Monoclinic Ba3NF3 from first principles

The starting structure is a calculated one from the Alexandria database (agm005918163).

Method
We optimised the atoms and lattice with plane-wave HSE06 in our DFT code, keeping the symmetry. For comparison we relaxed it with r2SCAN (our DFT code), the hybrid HISS+SOC (our DFT code) and the machine-learned potential PET-MAD-S 1.6.

Computing times, on virtual CPUs of a shared AMD EPYC server
Method | k-points | One run
HSE06 (our DFT code) | 3×4×2 | 62 s on 2 CPUs
r2SCAN (our DFT code) | 4×7×3 | 98 s on 1 CPU
MS1 (VASP) | 4×7×3 | not given
GLLB-SC (GPAW) | 4×7×3 | not given
HISS+SOC (our DFT code) | 3×4×2 | 4.5 min on 16 CPUs
PET-MAD-S 1.6 | n/a | under 1 s on 1 CPU
One run is the wall time to compute the 14-atom cell from scratch, at fixed geometry with those k-points, plus any analysis of its bands, orbitals and charges, which differs between methods. Semilocal runs correct the energies, forces and stresses of HSE06 (our DFT code) and HISS+SOC (our DFT code) for a coarse k-mesh, and a single run's time leaves them out.

HISS is a doubly range-separated hybrid on PBE, with exact exchange only at middle range. The HSE06 k-mesh is coarse, which can put its gap about 0.05 eV off.

Properties
Property | Method and value
Band gap (eV) | HSE06 gives 2.30, r2SCAN gives 1.55, HISS+SOC gives 2.63
Formation energy (eV/atom) | HSE06 gives −2.717, r2SCAN gives −2.876, PET-MAD-S 1.6 gives −2.918
Volume per atom (Å³) | HSE06 gives 22.92, r2SCAN gives 22.80, HISS+SOC gives 22.69, PET-MAD-S 1.6 gives 22.97
Bulk modulus (GPa) | PET-MAD-S 1.6 gives 46
Harmonic-mean electron mass (m_e) | r2SCAN gives 0.698
Shear modulus (GPa) | PET-MAD-S 1.6 gives 23
Debye temperature from elasticity (K) | PET-MAD-S 1.6 gives 250

In HSE06 the gap is indirect. GLLB-SC in the program GPAW disagrees on the band gap, giving 3.37 eV.

Stability
At 0 K, HSE06 finds no imaginary vibration at the zone centre.

Structure
The crystal is monoclinic, P21/m (No. 11), with a = 7.628 Å, b = 4.041 Å, c = 10.639 Å, β = 101.9°. Its sites are N 2e (0.833, 1/4, 0.3420); F 2e (0.009, 3/4, 0.1087), 2e (0.554, 3/4, 0.1002), 2e (0.352, 1/4, 0.3938); Ba 2e (0.081, 3/4, 0.3666), 2e (0.775, 1/4, 0.0778), 2e (0.402, 1/4, 0.6528).